Crystal record: MnSnS3 (R3)

This crystal was built from MnSnTe3 (R3; itself made from Cr2Se3 by substitution) by replacing Te by S.

Method
Structure relaxed by PBE in the program GPAW. Also run on that structure: r2SCAN (VASP). Relaxed separately: the machine-learned potential MACE-MPA-0.

Computing times, on virtual CPUs of a shared server
Method | k-points | One run
PBE (GPAW) | 5×5×5 | 2.2 min on 8 CPUs
r2SCAN (VASP) | 5×5×5 | not given
HSE06 (VASP) | 3×3×3 | not given
MACE-MPA-0 | n/a | under 1 s on 1 CPU
One run is the wall time to compute the 10-atom cell from scratch, at fixed geometry with those k-points, plus any analysis of its bands, orbitals and charges, which differs between methods.

The density of states is a broadened average over interpolated bands, and can be 20% or more from the value at the Fermi level itself. The formation energy's elemental references include antiferromagnetic fcc Mn and the S8 molecule. Bulk MnSnS3 was computed with parallel spins. At its relaxed geometry under PBE, one antiparallel start ends about 55 meV per magnetic atom higher, and no other order was tried.

Structure
The crystal is trigonal (R3). Its primitive cell in POSCAR format:
MnSnS3
1.0
3.2127 1.8548 5.9027
-3.2127 1.8548 5.9027
0 -3.7097 5.9027
Mn Sn S
2 2 6
Direct
0.5007 0.5007 0.5007
0.33 0.33 0.33
0.9908 0.9908 0.9908
0.6816 0.6816 0.6816
0.9357 0.2788 0.5524
0.5524 0.9357 0.2788
0.2788 0.5524 0.9357
0.1277 0.7095 0.3929
0.3929 0.1277 0.7095
0.7095 0.3929 0.1277

Properties
Property | PBE | MACE-MPA-0 | r2SCAN
Formation energy (eV/atom) | −0.444 | −0.439 | n/a
Spin moment per atom (μB) | 0.60 | n/a | 0.71
Volume per atom (Å³) | 21.10 | 21.97 | n/a
Bulk modulus (GPa) | n/a | 46 | n/a
Density of states at E_F (states/eV per atom) | 0.28 | n/a | 0.46

It has no band gap in PBE, and the states at the Fermi level are mainly Mn d.

Stability
At 0 K, MACE-MPA-0 finds no imaginary vibration in a supercell of 80 atoms.